Tetragonal Nb2MoAu from first principles

Nb2MoAu was modelled from Ti2MoAu (P4/mmm) by replacing Ti by Nb.

Method
Structure relaxed by r2SCAN in our DFT code. Relaxed separately: the hybrid HSE06 (our DFT code).

Computing times, on virtual CPUs of a shared AMD EPYC server
Method | k-points | One run
r2SCAN (our DFT code) | 11×11×6 | 24 s on 1 CPU
TPSS (VASP) | 11×11×6 | not given
HSE06 (our DFT code) | 9×9×5 | 41 s on 2 CPUs
One run is the wall time to compute the 4-atom cell from scratch, at fixed geometry with those k-points, plus any analysis of its bands, orbitals and charges, which differs between methods.

The plasma energy is the unscreened one, from the bands' slopes on the Fermi surface, which was sampled on a fine grid of its own, and not on the k-mesh. It is not the plasmon's energy, which is shifted by transitions between bands. Among metals that have been measured, Drude fits to optical data mostly come within 10% of such values for simple and noble metals. They are up to about 40% lower for transition metals and their compounds, and lower still for strongly correlated ones. The mean over directions is a root mean square. Spin-orbit coupling can matter with Au: in tests on metals with 5d elements, it lowered the plasma energy by 5% typically and 17% at most. The product ρλ of resistivity and mean free path follows from the Fermi surface alone, which was sampled on a fine grid of its own, and not on the k-mesh. It assumes one mean free path λ for all electrons, and gives neither ρ nor λ by itself. The smaller it is, the less resistivity a thin film's or wire's surfaces add. As a guide to real films it is rough: among metals that have been measured, fits to resistivity against thickness match it for some, and are larger for most, at times tenfold. The mean over directions is a harmonic one. Spin-orbit coupling can matter with Au: in tests on W and Pt, it raised ρλ by 10 to 25%. HSE06 tends to make a metal's bands too wide and its moments too large, so a GGA is often nearer to measurement.

Structure
The crystal is tetragonal (P4/mmm). Its primitive cell in POSCAR format:
Nb2MoAu
1.0
3.3078 0 0
0 3.3078 0
0 0 6.3013
Nb Mo Au
2 1 1
Direct
0 0 0.2335
0 0 0.7665
0.5 0.5 0
0.5 0.5 0.5

Properties
Formation energy (eV/atom): r2SCAN gives −0.098, HSE06 gives −0.089
Volume per atom (Å³): r2SCAN gives 17.24, HSE06 gives 17.08
Drude plasma energy (mean over directions), in eV: r2SCAN gives 5.05
Resistivity times mean free path, ρλ (mean over directions), in 10⁻¹⁶ Ω m²: r2SCAN gives 9.05

It has no band gap in r2SCAN. It has none in HSE06 either.

Stability
At 0 K, PBEsol in our DFT code finds an imaginary vibration in a supercell of 128 atoms, which may only come from too few k-points, though PBEsol in the program VASP finds no imaginary vibration at the zone centre.